Crystal record: MgCdHgMnO4 (Cm)

MgCdHgMnO4 was built from MgCd2ZnO4 (Cm; itself made from ZnO by substitution) by replacing 50% of the Cd by Hg in an ordered pattern, then replacing Zn by Mn.

Structure relaxed by r2SCAN in our DFT code. Relaxed separately: PBEsol (our DFT code) and the machine-learned potential PET-OMat-S.

Computing times, on virtual CPUs of a shared AMD EPYC server
Method | k-points | One run
r2SCAN (our DFT code) | 12×12×6 | 2.5 min on 4 CPUs
r2SCAN (VASP) | 12×12×6 | not given
PBEsol (our DFT code) | 12×12×6 | 2.8 min on 2 CPUs
r2SCAN (our DFT code, second run) | 12×12×6 | 2.4 min on 2 CPUs
HSE06 (our DFT code) | 11×11×6 | 2.3 min on 16 CPUs
PET-OMat-S | n/a | under 1 s on 1 CPU
PBEsol+DMFT (w2dynamics) | 10×10×6 | not given
One run is the wall time to compute the 8-atom cell from scratch, at fixed geometry with those k-points, plus any analysis of its bands, orbitals and charges, which differs between methods. DMFT's k-points and times are for primitive cells, which can have fewer atoms, and one run covers its bands and all the iterations of its loop.

r2SCAN tends to overstate a metal's moments. The formation energy's elemental references include antiferromagnetic fcc Mn. Bulk MgCdHgMnO4 was computed with parallel spins. At its relaxed geometry under PBEsol, the lower of two antiparallel starts ends about 40 meV per magnetic atom lower, so the moment, gap and stability given are not the ground state's.

data_MgCdHgMnO4
_symmetry_space_group_name_H-M 'Cm'
_symmetry_Int_Tables_number 8
_cell_length_a 11.372
_cell_length_b 3.389
_cell_length_c 6.062
_cell_angle_alpha 90
_cell_angle_beta 98.57
_cell_angle_gamma 90
loop_
_atom_site_label
_atom_site_fract_x
_atom_site_fract_y
_atom_site_fract_z
O1 0.4256 0 0.8452
O2 0.9415 0 0.2786
O3 0.1742 0 0.0321
O4 0.7101 0 0.5943
Mg1 0.2501 0 0.7577
Mn1 0.9958 0 0.9813
Hg1 0.5067 0 0.5138
Cd1 0.7459 0 0.2469

Method | Formation energy (eV/atom) | Spin moment per atom (μB) | Volume per atom (Å³) | Bulk modulus (GPa)
r2SCAN | −1.528 | 0.59 | 14.44 | n/a
PBEsol | −1.301 | 0.54 | 14.19 | n/a
PET-OMat-S | n/a | n/a | 15.27 | 95

It has no band gap in r2SCAN, and the states at the Fermi level are mainly Mn d and O p. It has none in HSE06 either. Dynamical mean-field theory (PBEsol+DMFT in w2dynamics; U = 6.8 eV and J = 0.76 eV on Mn d; a static U of 8 eV on O p) describes the paramagnet at 600 K. Such results depend on U and J, and a gap is typically 0.6 eV off. The paramagnet is an insulator, whose states are 52% Mn d just below the gap and 2% just above. It has a gap of about 0.6 eV and unscreened d moments of up to 4.8 μB.

At 0 K, PET-OMat-S finds no imaginary vibration in a supercell of 64 atoms.